Computed properties of KAg2PO4 (I-42m)

The starting structure is a calculated one, made by putting other elements into a structure from the Materials Project or the Crystallography Open Database and relaxing it with the learned potential PET-OMat.

Structure relaxed by r2SCAN in the program VASP. Also run on that structure: the hybrid HSE06 (VASP). Relaxed separately: PBEsol (VASP).

Computing times, on virtual CPUs of a shared Intel Xeon server
Method | k-points | One run
r2SCAN (VASP) | 10×10×10 | not given
r2SCAN (GPAW) | 10×10×10 | 6.6 min on 8 CPUs
PBEsol (VASP) | 10×10×10 | not given
LAK (VASP) | 10×10×10 | not given
TASK (GPAW) | 10×10×10 | 5.5 min on 8 CPUs
HSE06 (VASP) | 10×10×10 | not given
LC-ωPBE (VASP) | 3×3×3 | not given
RPA@r2SCAN (VASP) | n/a | not given
HSE06+BSE (VASP) | 7×7×7 | not given
One run is the wall time to compute the 8-atom cell from scratch, at fixed geometry with those k-points, plus any analysis of its bands, orbitals and charges, which differs between methods. HSE06 (VASP) takes its exact exchange from every second k-point along each axis. Semilocal runs correct the energies, forces and stresses of LC-ωPBE (VASP) for a coarse k-mesh, and a single run's time leaves them out. The time of a method with +BSE in its name includes its semilocal bands and screening, but not the run whose gap it borrows. The RPA's time for a cell covers about twenty starts of its program, on the primitive cell and several k-meshes, which count as one run.

A machine-learned potential finds that this structure, once disturbed, distorts and gains at least 6 meV per atom. The formation energy's elemental references include orthorhombic P.

The crystal is tetragonal (I-42m). Its primitive cell in extended XYZ format, in Å:
8
Lattice="-2.8992 2.8992 3.4133 2.8992 -2.8992 3.4133 2.8992 2.8992 -3.4133" pbc="T T T"
O 0.902 0.902 2.534
O 0.902 -0.902 4.292
O 1.997 1.997 -0.879
O -0.902 0.902 4.292
P 0 0 3.413
K 0 0 0
Ag 0 2.899 1.707
Ag 2.899 0 1.707

At 0 K, the machine-learned potential MACE-MPA-0 finds it unstable, with imaginary vibration at the zone centre (down to 25i cm⁻¹). The RPA's numerical error is about 5 meV per atom in a crystal with a clear gap and 15 in one without, or at times three times that, so it doesn't resolve smaller differences. In RPA@r2SCAN (VASP), at the r2SCAN geometry, this crystal's formation energy from the elements is −1.628 eV/atom.

Property | r2SCAN | HSE06 | PBEsol
Band gap (eV) | 1.24 | 2.44 | 0.70
Formation energy (eV/atom) | −1.663 | n/a | −1.499
Volume per atom (Å³) | 14.34 | n/a | 14.10
Harmonic-mean electron mass (m_e) | 0.420 | n/a | 0.387

In r2SCAN the gap is indirect; the valence edge is mainly Ag d and O p; the conduction edge is mainly Ag s and O s. LC-ωPBE typically makes a semiconductor's gap 4.5 eV too wide. The hybrid LC-ωPBE in the program VASP disagrees on the band gap, giving 8.03 eV. Excitons were added by the Bethe-Salpeter equation (HSE06+BSE, in VASP), on r2SCAN bands moved rigidly to the gap of HSE06. In tests, such excitons' binding energies lay 10 to 90% above those of published calculations. The ions are held still. In a polar crystal their screening weakens the real binding, at times severalfold if it is well under 1 eV. The equation's k-mesh and limited bands can put its refractive index 5% off, or 10% near the absorption edge. HSE06's gap is often 1 to 3 eV too narrow in a wide-gap crystal, and about 1 eV in a thin film, which puts the excitons too low by as much, and an index up to 15% too high. In HSE06+BSE, the lowest direct exciton's binding energy is 0.70 eV and the mean refractive index at 589 nm is 1.89. The binding energy counts from the smallest direct gap, and that exciton is dark or weak.